Trigonal BiSbI6 from first principles

This crystal was modelled from BiI3 (R-3) by replacing 50% of the Bi by Sb in an ordered pattern.

Method
Structure relaxed by PBE+D3(BJ) in the program GPAW. Also run on that structure: the hybrid HSE06 (VASP) and r2SCAN+D3(BJ) (VASP). Relaxed separately: the machine-learned potential PET-OMat-S+D3(BJ).

Computing times, on virtual CPUs of a shared server
Method | k-points | One run
PBE+D3(BJ) (GPAW) | 4×4×4 | 9.2 min on 8 CPUs
r2SCAN+D3(BJ) (VASP) | 4×4×4 | not given
HSE06 (VASP) | 2×2×2 | not given
PET-OMat-S+D3(BJ) | n/a | under 1 s on 1 CPU
One run is the wall time to compute the 16-atom cell from scratch, at fixed geometry with those k-points, plus any analysis of its bands, orbitals and charges, which differs between methods.

Spin-orbit coupling is left out of the properties listed below, though the crystal holds Bi and I. The formation energy's elemental references include the I2 molecule.

Structure
{"space_group": "R-3 (No. 148, hexagonal axes)", "abc_angstrom": [7.46, 7.46, 41.136], "angles": [90, 90, 120], "sites": [["I", "18f", 0.0048, 0.3414, 0.0397], ["I", "18f", 0.0041, 0.3346, 0.2065], ["Bi", "6c", 0, 0, 0.0834], ["Sb", "6c", 0, 0, 0.4166]]}

Bi has 6 I at 3.08 to 3.10 Å; Sb has 6 I at 3.03 to 3.05 Å.

Stability
At 0 K, PET-OMat-S+D3(BJ) finds no imaginary vibration in a supercell of 64 atoms.

Properties
Property | Method and value
Band gap (eV) | PBE+D3(BJ) gives 2.10, HSE06 gives 2.71, r2SCAN+D3(BJ) gives 2.35
Formation energy (eV/atom) | PBE+D3(BJ) gives −0.743, PET-OMat-S+D3(BJ) gives −0.732
Volume per atom (Å³) | PBE+D3(BJ) gives 41.30, PET-OMat-S+D3(BJ) gives 41.23
Bulk modulus (GPa) | PET-OMat-S+D3(BJ) gives 11
Harmonic-mean electron mass (m_e) | r2SCAN+D3(BJ) gives 0.704

In PBE+D3(BJ) the gap is nearly direct in this ordered cell; the valence edge is mainly I p; the conduction edge is mainly Sb p, I p and Bi p.